Trigonal MgAl2PbO6 from first principles

This crystal was built from MgGa2SnO6 (P-3m1; itself made from InGaO3 by substitution) by replacing Ga by Al, then replacing Sn by Pb.

We optimised the atoms and lattice with plane-wave r2SCAN+D3(BJ) in VASP, keeping the symmetry. We then ran the hybrid B3PW91 (VASP) on the result. For comparison we relaxed it with rev-vdW-DF2 (VASP).

Computing times, on virtual CPUs of a shared AMD EPYC server
Method | k-points | One run
r2SCAN+D3(BJ) (VASP) | 10×10×2 | 4.1 min on 1 CPU
rev-vdW-DF2 (VASP) | 10×10×2 | 2.3 min on 1 CPU
LAK (VASP) | 10×10×2 | 5.3 min on 1 CPU
TM (VASP) | 10×10×2 | 4.4 min on 1 CPU
B3PW91 (VASP) | 6×6×1 | 8.5 min on 6 CPUs
One run is the wall time to compute the 10-atom cell from scratch, at fixed geometry with those k-points, plus any analysis of its bands, orbitals and charges, which differs between methods.

Spin-orbit coupling is left out of the properties listed below, though the crystal holds Pb. Optical values are for the mean permittivity over polarisations, from direct transitions, broadened by 0.1 eV or more, and lack excitons, local fields and phonons. They have a k-mesh of their own (16×16×4), which can leave them a few per cent off. In tests on transparent crystals, the index at 589 nm was typically 11% too high in PBEsol and 6% too high in r2SCAN. In tests on known crystals, the index and extinction at 193 nm were typically 0.1 off, and at times 0.6. B3PW91 is Becke's global hybrid of three parameters, with PW91 correlation.

Band gap (eV): r2SCAN+D3(BJ) gives 0.00, B3PW91 gives 0.35, rev-vdW-DF2 gives 0.00
Formation energy (eV/atom): r2SCAN+D3(BJ) gives −2.410, rev-vdW-DF2 gives −2.338
Volume per atom (Å³): r2SCAN+D3(BJ) gives 11.32, rev-vdW-DF2 gives 11.56
Reflectance at 589 nm (%): r2SCAN+D3(BJ) gives 7.9, rev-vdW-DF2 gives 9.5
Refractive index at 589 nm: r2SCAN+D3(BJ) gives 1.76, rev-vdW-DF2 gives 1.84
Extinction coefficient at 193 nm: r2SCAN+D3(BJ) gives 0.47, rev-vdW-DF2 gives 0.55

It has no band gap in r2SCAN+D3(BJ).

The crystal is trigonal (P-3m1). Its primitive cell in POSCAR format:
MgAl2PbO6
1.0
3.1465 0 0
-1.5732 2.7249 0
0 0 13.203
O Mg Al Pb
6 1 2 1
Direct
0.3333 0.6667 0.412
0.6667 0.3333 0.9185
0.6667 0.3333 0.588
0.3333 0.6667 0.0815
0 0 0.2463
0 0 0.7537
0 0 0
0.6667 0.3333 0.7894
0.3333 0.6667 0.2106
0 0 0.5